Relaxed structures: Sr4Bi2Sb

One point defect at a time was put into Sr4Bi2Sb: Sb vacancy; Bi vacancy; Sr interstitial. The perfect cell has 28 atoms. Its lattice was held, and the atoms relaxed.

Sr4Bi2Sb (I-42d), relaxed in r2SCAN:
{"group": "I-42d", "cell": {"a": 10.093, "c": 10.15}, "sites": [["Bi", "8d", 0.122, 0.75, 0.625], ["Sb", "4a", 0, 0, 0], ["Sr", "16e", 0.0714, 0.6792, 0.9504]]}

Sr4Bi2Sb (I-42d), relaxed in PBEsol:
{"group": "I-42d", "cell": {"a": 9.959, "c": 10.009}, "sites": [["Bi", "8d", 0.1221, 0.75, 0.625], ["Sb", "4a", 0, 0, 0], ["Sr", "16e", 0.072, 0.6788, 0.9511]]}

A neutral Sb vacancy in Sr4Bi2Sb (I-42d), 28-atom cell, relaxed in r2SCAN:
{"group": "P-4", "cell": {"a": 10.093, "c": 10.15}, "sites": [["Bi", "4h", 0.1209, 0.7587, 0.649], ["Bi", "4h", 0.2433, 0.3629, 0.8787], ["Sb", "1d", 0.5, 0.5, 0.5], ["Sb", "2g", 0, 0.5, 0.2635], ["Sr", "4h", 0.0793, 0.6613, 0.9609], ["Sr", "4h", 0.08, 0.8097, 0.3287], ["Sr", "4h", 0.181, 0.4402, 0.5575], ["Sr", "4h", 0.3185, 0.4287, 0.2005]]}

A neutral Sb vacancy in Sr4Bi2Sb (I-42d), 28-atom cell, relaxed in PBEsol:
{"group": "P-4", "cell": {"a": 9.959, "c": 10.009}, "sites": [["Bi", "4h", 0.121, 0.7582, 0.6486], ["Bi", "4h", 0.2441, 0.3652, 0.8775], ["Sb", "1d", 0.5, 0.5, 0.5], ["Sb", "2g", 0, 0.5, 0.2623], ["Sr", "4h", 0.0779, 0.6634, 0.9622], ["Sr", "4h", 0.0807, 0.8104, 0.3274], ["Sr", "4h", 0.1805, 0.4392, 0.5555], ["Sr", "4h", 0.3198, 0.4278, 0.2002]]}

A neutral Bi vacancy in Sr4Bi2Sb (I-42d), 28-atom cell, relaxed in r2SCAN:
27
Lattice="0 10.0935 0 10.0935 0 0 0 0 -10.1502" pbc="T T T"
Sb 0.22 0.089 -10.12
Sr 7.107 0.628 -9.729
Sr 3.344 9.224 -9.692
Bi 6.429 7.57 -8.881
Sr 3.344 5.916 -8.071
Sr 7.107 4.418 -8.033
Sb 0.22 4.957 -7.643
Sr 9.445 8.175 -7.076
Sr 0.474 1.726 -6.997
Bi 7.339 1.257 -6.451
Bi 2.568 8.963 -6.404
Sr 5.779 8.254 -5.624
Sr 4.222 1.714 -5.413
Sb 5.002 4.962 -5.223
Sr 1.793 5.744 -4.565
Sr 8.214 4.341 -4.43
Bi 1.122 2.523 -3.806
Bi 8.836 7.57 -3.806
Sr 8.214 0.706 -3.183
Sr 1.793 9.396 -3.047
Sb 5.002 0.085 -2.389
Sr 4.222 3.333 -2.199
Sr 5.779 6.886 -1.989
Bi 7.339 3.79 -1.162
Bi 2.568 6.178 -1.209
Sr 0.474 3.32 -0.616
Sr 9.445 6.966 -0.537

A neutral Bi vacancy in Sr4Bi2Sb (I-42d), 28-atom cell, relaxed in PBEsol:
27
Lattice="0 9.9595 0 9.9595 0 0 0 0 -10.0085" pbc="T T T"
Sb 0.209 0.081 -9.981
Sr 6.999 0.627 -9.599
Sr 3.306 9.122 -9.548
Bi 6.326 7.47 -8.757
Sr 3.306 5.817 -7.967
Sr 6.999 4.352 -7.916
Sb 0.209 4.899 -7.534
Sr 9.302 8.079 -6.986
Sr 0.483 1.701 -6.912
Bi 7.251 1.239 -6.354
Bi 2.522 8.827 -6.308
Sr 5.697 8.157 -5.528
Sr 4.161 1.707 -5.358
Sb 4.946 4.908 -5.127
Sr 1.775 5.681 -4.511
Sr 8.12 4.275 -4.384
Bi 1.12 2.49 -3.753
Bi 8.722 7.47 -3.753
Sr 8.12 0.704 -3.122
Sr 1.775 9.259 -2.995
Sb 4.946 0.072 -2.38
Sr 4.161 3.273 -2.148
Sr 5.697 6.782 -1.979
Bi 7.251 3.74 -1.153
Bi 2.522 6.112 -1.199
Sr 0.483 3.279 -0.594
Sr 9.302 6.86 -0.521

A neutral Sr interstitial in Sr4Bi2Sb (I-42d), 28-atom cell, relaxed in r2SCAN:
{"group": "P-4", "cell": {"a": 10.093, "c": 10.15}, "sites": [["Bi", "4h", 0.119, 0.2495, 0.8751], ["Bi", "4h", 0.2466, 0.6309, 0.6208], ["Sb", "1b", 0, 0, 0.5], ["Sb", "1c", 0.5, 0.5, 0], ["Sb", "2g", 0, 0.5, 0.2364], ["Sr", "1d", 0.5, 0.5, 0.5], ["Sr", "4h", 0.0687, 0.178, 0.197], ["Sr", "4h", 0.0746, 0.3206, 0.5487], ["Sr", "4h", 0.1768, 0.5718, 0.9357], ["Sr", "4h", 0.2994, 0.5811, 0.2664]]}

A neutral Sr interstitial in Sr4Bi2Sb (I-42d), 28-atom cell, relaxed in PBEsol:
{"group": "P-4", "cell": {"a": 9.959, "c": 10.009}, "sites": [["Bi", "4h", 0.1188, 0.2497, 0.8758], ["Bi", "4h", 0.2455, 0.6312, 0.621], ["Sb", "1b", 0, 0, 0.5], ["Sb", "1c", 0.5, 0.5, 0], ["Sb", "2g", 0, 0.5, 0.2366], ["Sr", "1d", 0.5, 0.5, 0.5], ["Sr", "4h", 0.0687, 0.1775, 0.1981], ["Sr", "4h", 0.0753, 0.3212, 0.5484], ["Sr", "4h", 0.177, 0.5725, 0.937], ["Sr", "4h", 0.3002, 0.581, 0.2672]]}
